Monoclinic Ge2SbTeSe2 from first principles

This crystal was built from Ge2SbSe3 (P21/m) by replacing 33.3% of the Se by Te in an ordered pattern.

Method
The geometry is from r2SCAN+rVV10 (500 eV cutoff) under symmetry constraints. Values from rVV10 follow a separate relaxation.

Computing times, on virtual CPUs of a shared AMD EPYC server
Method | k-points | One run
r2SCAN+rVV10 | 4×9×3 | 97 s on 2 CPUs
rVV10 | 4×9×3 | 2.1 min on 1 CPU
r2SCAN | 4×9×3 | 1.7 min on 1 CPU
HSE06 | 4×9×3 | 1.7 min on 8 CPUs
HISS+SOC | 4×9×3 | 9.3 min on 16 CPUs
One run is the wall time to compute the 12-atom cell from scratch, at fixed geometry with those k-points, plus any analysis of its bands, orbitals and charges, which differs between methods.

The density of states is a broadened average over interpolated bands, and can be 20% or more from the value at the Fermi level itself.

Structure
The crystal is monoclinic (Pm). Its primitive cell in fractional coordinates:
a, b, c = 8.17, 3.806, 10.589 Å; α, β, γ = 90°, 90.89°, 90°
Ge 0.0245 0.75 0.1419
Ge 0 0.25 0.8516
Ge 0.637 0.75 0.463
Ge 0.3725 0.25 0.5409
Te 0.1556 0.75 0.5811
Te 0.8095 0.25 0.0637
Se 0.8203 0.25 0.4171
Se 0.1807 0.75 0.9398
Se 0.4734 0.75 0.224
Se 0.5247 0.25 0.773
Sb 0.7374 0.75 0.7202
Sb 0.2644 0.25 0.2837

Stability
Its r2SCAN+rVV10 energy of mixing from Ge2SbSe3 and Ge2SbTe3 in the P21/m structure is +15 meV/atom.

Properties
Property | r2SCAN+rVV10 | rVV10
Formation energy (eV/atom) | −0.080 | −0.087
Volume per atom (Å³) | 27.44 | 28.85
Density of states within 0.4 eV of E_F (states/eV per atom) | 0.21 | 0.25

It has no band gap in r2SCAN+rVV10. It has none in HSE06 or HISS+SOC either.